Monoclinic Y3ScIn4O12 from first principles

This crystal was derived from ScAlO3 (Pnma) by replacing 75% of the Sc by Y in an ordered pattern, then replacing Al by In.

Method
Structure relaxed by HSE06 in our DFT code. Relaxed separately: r2SCAN (our DFT code) and the machine-learned potential MACE-MPA-0.

Computing times, on virtual CPUs of a shared AMD EPYC server
Method | k-points | One run
HSE06 (our DFT code) | 3×2×3 | 2.4 min on 1 CPU
r2SCAN (our DFT code) | 4×3×4 | 84 s on 1 CPU
r2SCAN+D3(BJ) (our DFT code) | 4×3×4 | 57 s on 1 CPU
r2SCANh (VASP) | 2×2×2 | not given
HSE06+BSE (VASP) | 4×3×4 | not given
MACE-MPA-0 | n/a | under 1 s on 1 CPU
One run is the wall time to compute the 20-atom cell from scratch, at fixed geometry with those k-points, plus any analysis of its bands, orbitals and charges, which differs between methods. Semilocal runs correct the energies, forces and stresses of HSE06 (our DFT code) for a coarse k-mesh, and a single run's time leaves them out. The time of a method with +BSE in its name includes its semilocal bands and screening, but not the run whose gap it borrows.

A machine-learned potential finds that this structure, once disturbed, distorts and gains at least 6 meV per atom. The HSE06 k-mesh is coarse, which can put its gap about 0.05 eV off.

Properties
Property | HSE06 | r2SCAN | MACE-MPA-0
Band gap (eV) | 4.31 | 3.44 | n/a
Formation energy (eV/atom) | −2.603 | −2.793 | −2.643
Volume per atom (Å³) | 12.66 | 12.70 | 13.18
Harmonic-mean electron mass (m_e) | n/a | 0.405 | n/a
Harmonic-mean hole mass (m_e) | n/a | 1.39 | n/a

In HSE06 the gap is direct. Excitons were added by the Bethe-Salpeter equation (HSE06+BSE, in VASP), on r2SCAN bands moved rigidly to the gap of HSE06. The equation's k-mesh and limited bands can put its refractive index 5% off, or 10% near the absorption edge. HSE06's gap is often 1 to 3 eV too narrow in a wide-gap crystal, and about 1 eV in a thin film, which puts the excitons too low by as much, and an index up to 15% too high. In HSE06+BSE, the mean refractive index at 589 nm is 2.11.

Stability
At 0 K, HSE06 finds a vibration that is very soft or unstable.

Structure
data_Y3ScIn4O12
_symmetry_space_group_name_H-M 'Pm'
_symmetry_Int_Tables_number 6
_cell_length_a 5.458
_cell_length_b 8.087
_cell_length_c 5.736
_cell_angle_alpha 90
_cell_angle_beta 91.04
_cell_angle_gamma 90
loop_
_atom_site_label
_atom_site_fract_x
_atom_site_fract_y
_atom_site_fract_z
O1 0.3414 0 0.4242
O2 0.6465 0.5 0.5671
O3 0.8592 0.5 0.07
O4 0.1318 0 0.9003
O5 0.313 0.3217 0.1924
O6 0.67 0.1826 0.8244
O7 0.8271 0.1693 0.3255
O8 0.193 0.3274 0.6945
In1 0.9976 0.2485 0.9957
In2 0.5047 0.2492 0.502
Y1 0.5114 0 0.0589
Y2 0.4745 0.5 0.9336
Y3 0.0264 0.5 0.4364
Sc1 0.9979 0 0.5406